Relaxed structures: Sc2MnNi2

One point defect at a time was put into Sc2MnNi2: Mn-on-Sc antisite; Mn vacancy. The perfect cell has 30 atoms. Its lattice was held, and the atoms relaxed.

Sc2MnNi2 (C2/m), spin-polarized, relaxed in r2SCAN:
{"group": "C2/m", "cell": {"a": 6.595, "b": 7.56, "c": 4.129, "beta": 128.69}, "sites": [["Mn", "2c", 0, 0, 0.5], ["Ni", "4i", 0.2313, 0.5, 0.73], ["Sc", "4g", 0, 0.2959, 0]]}

A neutral Mn-on-Sc antisite in Sc2MnNi2 (C2/m), 30-atom cell, spin-polarized, relaxed in r2SCAN:
30
Lattice="0 0 7.5603 -8.2573 -0.0047 0 -2.0687 -7.7219 3.7801" pbc="T T T"
Mn -6.204 -0.01 0.021
Sc -2.021 -2.555 1.53
Sc -6.24 -2.547 1.545
Sc -4.137 -0.008 2.246
Mn -0.01 -0.01 2.266
Mn -8.259 -2.544 3.746
Mn -4.109 -7.72 3.83
Ni -2.046 -6.362 3.785
Ni -6.177 -6.334 3.81
Ni -6.208 -3.951 3.78
Ni -2.072 -3.939 3.767
Mn -4.135 -2.574 3.776
Ni -6.187 -1.179 3.773
Ni -2.073 -1.183 3.763
Sc -8.314 -5.19 5.318
Sc -4.081 -5.179 5.328
Sc -4.127 -0.011 5.351
Sc -6.207 -2.588 6.019
Sc -2.059 -2.562 6.009
Ni -8.283 -6.543 7.548
Ni -4.127 -6.544 7.547
Mn -2.071 -5.16 7.541
Ni -8.257 -3.776 7.548
Ni -8.246 -1.359 7.549
Mn -6.198 -5.161 7.577
Ni -4.126 -3.769 7.559
Ni -4.123 -1.394 7.587
Sc -2.073 -7.708 9.047
Sc -8.261 -5.163 9.802
Sc -4.133 -5.146 9.799

A neutral Mn-on-Sc antisite in Sc2MnNi2 (C2/m), 30-atom cell, spin-polarized, relaxed in PBEsol:
30
Lattice="0 0 7.6608 -8.0096 0.0073 0 -1.9956 -7.4734 3.8304" pbc="T T T"
Mn -6.007 -0.003 0.019
Sc -1.949 -2.466 1.534
Sc -6.054 -2.451 1.552
Sc -4.013 0.004 2.289
Mn -0.018 -0.035 2.328
Ni -6.019 -3.787 3.832
Ni -2.001 -3.778 3.819
Mn -4.007 -2.481 3.84
Mn -8.007 -2.435 3.753
Ni -6.004 -1.156 3.81
Ni -2.007 -1.167 3.794
Mn -3.982 -7.469 3.893
Ni -5.981 -6.151 3.853
Ni -1.977 -6.191 3.863
Sc -8.077 -5.028 5.382
Sc -3.931 -5.017 5.391
Sc -4.006 -0.002 5.401
Sc -6.023 -2.501 6.102
Sc -1.982 -2.47 6.099
Ni -8.029 -6.292 7.644
Ni -3.992 -6.3 7.643
Mn -2.002 -4.997 7.622
Ni -8.002 -3.674 7.647
Mn -6.006 -4.989 7.69
Ni -3.998 -3.672 7.657
Ni -7.997 -1.276 7.683
Ni -3.995 -1.314 7.676
Sc -2.001 -7.469 9.168
Sc -8.014 -4.987 9.947
Sc -3.992 -4.973 9.943

A neutral Mn vacancy in Sc2MnNi2 (C2/m), 30-atom cell, spin-polarized, relaxed in r2SCAN:
{"group": "C2/m", "cell": {"a": 15.988, "b": 7.56, "c": 8.257, "beta": 105.03}, "sites": [["Mn", "2c", 0, 0, 0.5], ["Mn", "4i", 0.1655, 0.5, 0.8334], ["Mn", "4i", 0.1665, 0.5, 0.3332], ["Ni", "4i", 0.0766, 0.5, 0.5386], ["Ni", "4i", 0.0773, 0.5, 0.0394], ["Ni", "4i", 0.0907, 0, 0.7914], ["Ni", "4i", 0.0912, 0, 0.2988], ["Ni", "4i", 0.244, 0, 0.8748], ["Ni", "4i", 0.244, 0, 0.3707], ["Sc", "8j", 0.0002, 0.2939, 0.247], ["Sc", "8j", 0.1657, 0.2046, 0.5831], ["Sc", "8j", 0.1667, 0.2041, 0.0837]]}

A neutral Mn vacancy in Sc2MnNi2 (C2/m), 30-atom cell, spin-polarized, relaxed in PBEsol:
{"group": "C2/m", "cell": {"a": 15.471, "b": 7.661, "c": 8.01, "beta": 104.9}, "sites": [["Mn", "2b", 0, 0.5, 0], ["Mn", "4i", 0.166, 0, 0.3339], ["Mn", "4i", 0.1669, 0, 0.8327], ["Ni", "4i", 0.0791, 0, 0.5399], ["Ni", "4i", 0.0794, 0, 0.0398], ["Ni", "4i", 0.087, 0.5, 0.2948], ["Ni", "4i", 0.0882, 0.5, 0.7932], ["Ni", "4i", 0.2453, 0.5, 0.3758], ["Ni", "4i", 0.2463, 0.5, 0.8716], ["Sc", "8j", 0, 0.2021, 0.7514], ["Sc", "8j", 0.1657, 0.2985, 0.0831], ["Sc", "8j", 0.1669, 0.2971, 0.5837]]}
